Computed properties of Hg2SnSiP4 (I-4)

This crystal was built from Cd2GeSiP4 (I-4) by replacing Cd by Hg, then replacing Ge by Sn.

Method
r2SCAN: meta-GGA DFT (VASP), gave the structure
HSE06: hybrid DFT (VASP), relaxed for itself
PBEsol: plane-wave DFT (VASP), relaxed for itself

Computing times, on virtual CPUs of a shared AMD EPYC server
Method | k-points | One run
r2SCAN (VASP) | 6×6×6 | 4.8 min on 2 CPUs
PBEsol (VASP) | 6×6×6 | 3.1 min on 1 CPU
MS2 (VASP) | 6×6×6 | 7.5 min on 1 CPU
PBE0 (VASP) | 3×3×3 | 3.1 min on 8 CPUs
HSE06 (VASP) | 3×3×3 | 2.6 min on 16 CPUs
One run is the wall time to compute the 8-atom cell from scratch, at fixed geometry with those k-points, plus any analysis of its bands, orbitals and charges, which differs between methods. Semilocal runs correct the energies, forces and stresses of HSE06 (VASP) for a coarse k-mesh, and a single run's time leaves them out.

Spin-orbit coupling is left out of the properties listed below, though the crystal holds Hg. The formation energy's elemental references include orthorhombic P. The HSE06 k-mesh is coarse, which can put its gap about 0.05 eV off.

Structure
The crystal is tetragonal, I-4 (No. 82), with a = 5.781 Å, c = 11.121 Å. Its sites are Si 2c (0, 1/2, 1/4); P 8g (0.224, 0.271, 0.3661); Sn 2b (0, 0, 1/2); Hg 2a (0, 0, 0), 2d (1/2, 0, 1/4). Si has 4 P at 2.26 Å; Sn has 4 P at 2.52 Å; Hg has 4 P at 2.55 to 2.58 Å.

Properties
Property | Method and value
Band gap (eV) | r2SCAN gives 0.80, HSE06 gives 1.24, PBEsol gives 0.44
Formation energy (eV/atom) | r2SCAN gives −0.053, HSE06 gives −0.062, PBEsol gives −0.037
Volume per atom (Å³) | r2SCAN gives 23.23, HSE06 gives 23.16, PBEsol gives 22.93
Bulk modulus (GPa) | r2SCAN gives 74, PBEsol gives 74
Harmonic-mean electron mass (m_e) | r2SCAN gives 0.070, HSE06 gives 0.086
Harmonic-mean hole mass (m_e) | r2SCAN gives 0.19, HSE06 gives 0.23

In r2SCAN the gap is direct; the valence edge is mainly P p; the conduction edge is mainly P s and Hg s. PBE0 typically makes a semiconductor's gap 0.5 eV too wide. The hybrid PBE0 in the program VASP disagrees on the band gap, giving 1.82 eV.

Stability
At 0 K, PBEsol finds no imaginary vibration at the zone centre.